Relaxed structures: B2PAs

A uniaxial stress strained B2PAs along [110]. Positive strain is tensile. The atoms and the rest of the lattice relaxed, so that the only stress is the imposed one.

B2PAs (I-42d), relaxed in PBEsol+D3 (GPAW):
{"group": "I-42d", "cell": {"a": 4.628, "c": 9.243}, "sites": [["As", "4a", 0, 0, 0], ["B", "8d", 0.2309, 0.75, 0.625], ["P", "4b", 0, 0, 0.5]]}

B2PAs (I-42d), relaxed in r2SCAN+D3(BJ) (our DFT code):
{"group": "I-42d", "cell": {"a": 4.64, "c": 9.266}, "sites": [["As", "4a", 0, 0, 0], ["B", "8d", 0.2316, 0.75, 0.625], ["P", "4b", 0, 0, 0.5]]}

B2PAs (I-42d), -1.5% uniaxial strain along [110], relaxed in r2SCAN (our DFT code):
{"group": "Fdd2", "cell": {"a": 6.491, "b": 6.591, "c": 9.335}, "sites": [["As", "8a", 0, 0, 0.0004], ["B", "16b", 0.0091, 0.2407, 0.6247], ["P", "8a", 0, 0, 0.5002]]}

B2PAs (I-42d), -1.5% uniaxial strain along [110], relaxed in PBEsol (our DFT code):
{"group": "Fdd2", "cell": {"a": 6.468, "b": 6.568, "c": 9.306}, "sites": [["As", "8a", 0, 0, 0.0005], ["B", "16b", 0.0093, 0.2405, 0.6246], ["P", "8a", 0, 0, 0.5003]]}

B2PAs (I-42d), -1.5% uniaxial strain along [110], relaxed in PBEsol+D3 (GPAW):
{"group": "Fdd2", "cell": {"a": 6.448, "b": 6.547, "c": 9.278}, "sites": [["As", "8a", 0, 0, 0.0005], ["B", "16b", 0.0095, 0.2404, 0.6246], ["P", "8a", 0, 0, 0.5003]]}

B2PAs (I-42d), -1.5% uniaxial strain along [110], relaxed in r2SCAN+D3(BJ) (our DFT code):
{"group": "Fdd2", "cell": {"a": 6.464, "b": 6.563, "c": 9.297}, "sites": [["As", "8a", 0, 0, 0.0004], ["B", "16b", 0.0091, 0.2407, 0.6247], ["P", "8a", 0, 0, 0.5002]]}

B2PAs (I-42d), -3% uniaxial strain along [110], relaxed in r2SCAN (our DFT code):
{"group": "Fdd2", "cell": {"a": 6.392, "b": 6.592, "c": 9.365}, "sites": [["As", "8a", 0, 0, 0.0009], ["B", "16b", 0.0091, 0.2406, 0.6243], ["P", "8a", 0, 0, 0.5004]]}

B2PAs (I-42d), -3% uniaxial strain along [110], relaxed in PBEsol (our DFT code):
{"group": "Fdd2", "cell": {"a": 6.369, "b": 6.571, "c": 9.34}, "sites": [["As", "8a", 0, 0, 0.001], ["B", "16b", 0.0093, 0.2405, 0.6242], ["P", "8a", 0, 0, 0.5005]]}

B2PAs (I-42d), -3% uniaxial strain along [110], relaxed in PBEsol+D3 (GPAW):
{"group": "Fdd2", "cell": {"a": 6.349, "b": 6.549, "c": 9.313}, "sites": [["As", "8a", 0, 0, 0.001], ["B", "16b", 0.0094, 0.2403, 0.6242], ["P", "8a", 0, 0, 0.5006]]}

B2PAs (I-42d), -3% uniaxial strain along [110], relaxed in r2SCAN+D3(BJ) (our DFT code):
{"group": "Fdd2", "cell": {"a": 6.365, "b": 6.564, "c": 9.327}, "sites": [["As", "8a", 0, 0, 0.0009], ["B", "16b", 0.0091, 0.2406, 0.6243], ["P", "8a", 0, 0, 0.5005]]}

B2PAs (I-42d), -4.5% uniaxial strain along [110], relaxed in r2SCAN (our DFT code):
{"group": "Fdd2", "cell": {"a": 6.293, "b": 6.594, "c": 9.394}, "sites": [["As", "8a", 0, 0, 0.0014], ["B", "16b", 0.009, 0.2405, 0.624], ["P", "8a", 0, 0, 0.5007]]}

B2PAs (I-42d), -4.5% uniaxial strain along [110], relaxed in PBEsol (our DFT code):
{"group": "Fdd2", "cell": {"a": 6.271, "b": 6.573, "c": 9.372}, "sites": [["As", "8a", 0, 0, 0.0015], ["B", "16b", 0.0092, 0.2404, 0.6238], ["P", "8a", 0, 0, 0.5008]]}

B2PAs (I-42d), -4.5% uniaxial strain along [110], relaxed in PBEsol+D3 (GPAW):
{"group": "Fdd2", "cell": {"a": 6.251, "b": 6.552, "c": 9.347}, "sites": [["As", "8a", 0, 0, 0.0016], ["B", "16b", 0.0094, 0.2402, 0.6238], ["P", "8a", 0, 0, 0.5009]]}

B2PAs (I-42d), -4.5% uniaxial strain along [110], relaxed in r2SCAN+D3(BJ) (our DFT code):
{"group": "Fdd2", "cell": {"a": 6.267, "b": 6.565, "c": 9.357}, "sites": [["As", "8a", 0, 0, 0.0014], ["B", "16b", 0.009, 0.2405, 0.6239], ["P", "8a", 0, 0, 0.5007]]}

B2PAs (I-42d), -4.5% uniaxial strain along [110], other dimensions held, relaxed in r2SCAN (our DFT code):
{"group": "Fdd2", "cell": {"a": 6.293, "b": 6.589, "c": 9.305}, "sites": [["As", "8a", 0, 0, 0.0014], ["B", "16b", 0.009, 0.2405, 0.6239], ["P", "8a", 0, 0, 0.5007]]}

B2PAs (I-42d), -4.5% uniaxial strain along [110], other dimensions held, relaxed in PBEsol (our DFT code):
{"group": "Fdd2", "cell": {"a": 6.271, "b": 6.566, "c": 9.273}, "sites": [["As", "8a", 0, 0, 0.0016], ["B", "16b", 0.0092, 0.2404, 0.6238], ["P", "8a", 0, 0, 0.5009]]}

B2PAs (I-42d), -4.5% uniaxial strain along [110], other dimensions held, relaxed in PBEsol+D3 (GPAW):
{"group": "Fdd2", "cell": {"a": 6.251, "b": 6.546, "c": 9.243}, "sites": [["As", "8a", 0, 0, 0.0016], ["B", "16b", 0.0094, 0.2402, 0.6237], ["P", "8a", 0, 0, 0.5009]]}

B2PAs (I-42d), -4.5% uniaxial strain along [110], other dimensions held, relaxed in r2SCAN+D3(BJ) (our DFT code):
{"group": "Fdd2", "cell": {"a": 6.267, "b": 6.562, "c": 9.266}, "sites": [["As", "8a", 0, 0, 0.0015], ["B", "16b", 0.009, 0.2405, 0.6239], ["P", "8a", 0, 0, 0.5008]]}
